Relaxed structures: VH2

In VH2, every V atom was replaced by Ti, Nb or Lu. Each began in the structure of VH2, and the atoms and the lattice relaxed within its symmetry.

VH2 (Fm-3m), relaxed in revPBE (GPAW):
{"group": "Fm-3m", "cell": {"a": 4.241}, "sites": [["H", "8c", 0.25, 0.25, 0.25], ["V", "4a", 0, 0, 0]]}

TiH2 (Fm-3m), relaxed in revPBE (GPAW):
{"group": "Fm-3m", "cell": {"a": 4.443}, "sites": [["H", "8c", 0.25, 0.25, 0.25], ["Ti", "4a", 0, 0, 0]]}

NbH2 (Fm-3m), relaxed in revPBE (GPAW):
{"group": "Fm-3m", "cell": {"a": 4.565}, "sites": [["H", "8c", 0.25, 0.25, 0.25], ["Nb", "4a", 0, 0, 0]]}

LuH2 (Fm-3m), relaxed in revPBE (GPAW):
{"group": "Fm-3m", "cell": {"a": 5.05}, "sites": [["H", "8c", 0.25, 0.25, 0.25], ["Lu", "4a", 0, 0, 0]]}

NbH2 (Fm-3m), held on the lattice of VH2, relaxed in PBEsol (our DFT code):
{"group": "Fm-3m", "cell": {"a": 4.164}, "sites": [["H", "8c", 0.25, 0.25, 0.25], ["Nb", "4a", 0, 0, 0]]}

NbH2 (Fm-3m), held on the lattice of VH2, relaxed in revPBE (GPAW):
{"group": "Fm-3m", "cell": {"a": 4.241}, "sites": [["H", "8c", 0.25, 0.25, 0.25], ["Nb", "4a", 0, 0, 0]]}

NbH2 (Fm-3m), held on the lattice of VH2, relaxed in r2SCAN (our DFT code):
{"group": "Fm-3m", "cell": {"a": 4.187}, "sites": [["H", "8c", 0.25, 0.25, 0.25], ["Nb", "4a", 0, 0, 0]]}
